Relaxed structures: ScSnTe

Hydrostatic pressure was applied to ScSnTe. The atoms and the lattice relaxed at each pressure.

ScSnTe (P4/nmm), relaxed in LDA (GPAW):
{"group": "P4/nmm", "origin": 2, "cell": {"a": 4.008, "c": 8.733}, "sites": [["Sc", "2c", 0.25, 0.25, 0.7237], ["Sn", "2a", 0.25, 0.75, 0], ["Te", "2c", 0.25, 0.25, 0.3757]]}

ScSnTe (P4/nmm), relaxed in r2SCAN-L (VASP):
{"group": "P4/nmm", "origin": 2, "cell": {"a": 4.098, "c": 9.04}, "sites": [["Sc", "2c", 0.25, 0.25, 0.7201], ["Sn", "2a", 0.25, 0.75, 0], ["Te", "2c", 0.25, 0.25, 0.3768]]}

ScSnTe (P4/nmm), at 1 GPa, relaxed in r2SCAN (our DFT code):
{"group": "P4/nmm", "origin": 2, "cell": {"a": 4.073, "c": 9.001}, "sites": [["Sc", "2c", 0.25, 0.25, 0.7213], ["Sn", "2a", 0.25, 0.75, 0], ["Te", "2c", 0.25, 0.25, 0.3765]]}

ScSnTe (P4/nmm), at 1 GPa, relaxed in PBEsol (our DFT code):
{"group": "P4/nmm", "origin": 2, "cell": {"a": 4.034, "c": 8.793}, "sites": [["Sc", "2c", 0.25, 0.25, 0.7232], ["Sn", "2a", 0.25, 0.75, 0], ["Te", "2c", 0.25, 0.25, 0.3758]]}

ScSnTe (P4/nmm), at 1 GPa, relaxed in r2SCAN+SOC (our DFT code):
{"group": "P4/nmm", "origin": 2, "cell": {"a": 4.074, "c": 8.993}, "sites": [["Sc", "2c", 0.25, 0.25, 0.7217], ["Sn", "2a", 0.25, 0.75, 0], ["Te", "2c", 0.25, 0.25, 0.3764]]}

ScSnTe (P4/nmm), at 1 GPa, relaxed in r2SCAN-L (VASP):
{"group": "P4/nmm", "origin": 2, "cell": {"a": 4.081, "c": 8.98}, "sites": [["Sc", "2c", 0.25, 0.25, 0.7207], ["Sn", "2a", 0.25, 0.75, 0], ["Te", "2c", 0.25, 0.25, 0.3765]]}

ScSnTe (P4/nmm), at 1 GPa, relaxed in HSE06 (our DFT code):
{"group": "P4/nmm", "origin": 2, "cell": {"a": 4.07, "c": 8.951}, "sites": [["Sc", "2c", 0.25, 0.25, 0.7196], ["Sn", "2a", 0.25, 0.75, 0], ["Te", "2c", 0.25, 0.25, 0.3794]]}

ScSnTe (P4/nmm), at 1 GPa, relaxed in LDA (CP2K):
{"group": "P4/nmm", "origin": 2, "cell": {"a": 3.996, "c": 8.737}, "sites": [["Sc", "2c", 0.25, 0.25, 0.7247], ["Sn", "2a", 0.25, 0.75, 0], ["Te", "2c", 0.25, 0.25, 0.3748]]}

ScSnTe (P4/nmm), at 2 GPa, relaxed in r2SCAN (our DFT code):
{"group": "P4/nmm", "origin": 2, "cell": {"a": 4.056, "c": 8.945}, "sites": [["Sc", "2c", 0.25, 0.25, 0.7218], ["Sn", "2a", 0.25, 0.75, 0], ["Te", "2c", 0.25, 0.25, 0.3763]]}

ScSnTe (P4/nmm), at 2 GPa, relaxed in PBEsol (our DFT code):
{"group": "P4/nmm", "origin": 2, "cell": {"a": 4.019, "c": 8.743}, "sites": [["Sc", "2c", 0.25, 0.25, 0.7236], ["Sn", "2a", 0.25, 0.75, 0], ["Te", "2c", 0.25, 0.25, 0.3757]]}

ScSnTe (P4/nmm), at 2 GPa, relaxed in r2SCAN+SOC (our DFT code):
{"group": "P4/nmm", "origin": 2, "cell": {"a": 4.057, "c": 8.937}, "sites": [["Sc", "2c", 0.25, 0.25, 0.7222], ["Sn", "2a", 0.25, 0.75, 0], ["Te", "2c", 0.25, 0.25, 0.3762]]}

ScSnTe (P4/nmm), at 2 GPa, relaxed in r2SCAN-L (VASP):
{"group": "P4/nmm", "origin": 2, "cell": {"a": 4.064, "c": 8.924}, "sites": [["Sc", "2c", 0.25, 0.25, 0.7211], ["Sn", "2a", 0.25, 0.75, 0], ["Te", "2c", 0.25, 0.25, 0.3763]]}

ScSnTe (P4/nmm), at 2 GPa, relaxed in HSE06 (our DFT code):
{"group": "P4/nmm", "origin": 2, "cell": {"a": 4.053, "c": 8.897}, "sites": [["Sc", "2c", 0.25, 0.25, 0.7203], ["Sn", "2a", 0.25, 0.75, 0], ["Te", "2c", 0.25, 0.25, 0.379]]}

ScSnTe (P4/nmm), at 2 GPa, relaxed in LDA (CP2K):
{"group": "P4/nmm", "origin": 2, "cell": {"a": 3.981, "c": 8.692}, "sites": [["Sc", "2c", 0.25, 0.25, 0.725], ["Sn", "2a", 0.25, 0.75, 0], ["Te", "2c", 0.25, 0.25, 0.3748]]}

ScSnTe (P4/nmm), at 4 GPa, relaxed in r2SCAN (our DFT code):
{"group": "P4/nmm", "origin": 2, "cell": {"a": 4.026, "c": 8.845}, "sites": [["Sc", "2c", 0.25, 0.25, 0.7226], ["Sn", "2a", 0.25, 0.75, 0], ["Te", "2c", 0.25, 0.25, 0.3759]]}

ScSnTe (P4/nmm), at 4 GPa, relaxed in PBEsol (our DFT code):
{"group": "P4/nmm", "origin": 2, "cell": {"a": 3.989, "c": 8.655}, "sites": [["Sc", "2c", 0.25, 0.25, 0.7242], ["Sn", "2a", 0.25, 0.75, 0], ["Te", "2c", 0.25, 0.25, 0.3755]]}

ScSnTe (P4/nmm), at 4 GPa, relaxed in LDA (GPAW):
{"group": "P4/nmm", "origin": 2, "cell": {"a": 3.949, "c": 8.561}, "sites": [["Sc", "2c", 0.25, 0.25, 0.7248], ["Sn", "2a", 0.25, 0.75, 0], ["Te", "2c", 0.25, 0.25, 0.3756]]}

ScSnTe (P4/nmm), at 4 GPa, relaxed in r2SCAN+SOC (our DFT code):
{"group": "P4/nmm", "origin": 2, "cell": {"a": 4.026, "c": 8.838}, "sites": [["Sc", "2c", 0.25, 0.25, 0.7229], ["Sn", "2a", 0.25, 0.75, 0], ["Te", "2c", 0.25, 0.25, 0.3761]]}

ScSnTe (P4/nmm), at 4 GPa, relaxed in r2SCAN-L (VASP):
{"group": "P4/nmm", "origin": 2, "cell": {"a": 4.033, "c": 8.823}, "sites": [["Sc", "2c", 0.25, 0.25, 0.722], ["Sn", "2a", 0.25, 0.75, 0], ["Te", "2c", 0.25, 0.25, 0.376]]}

ScSnTe (P4/nmm), at 4 GPa, relaxed in HSE06 (our DFT code):
{"group": "P4/nmm", "origin": 2, "cell": {"a": 4.021, "c": 8.801}, "sites": [["Sc", "2c", 0.25, 0.25, 0.7215], ["Sn", "2a", 0.25, 0.75, 0], ["Te", "2c", 0.25, 0.25, 0.3782]]}
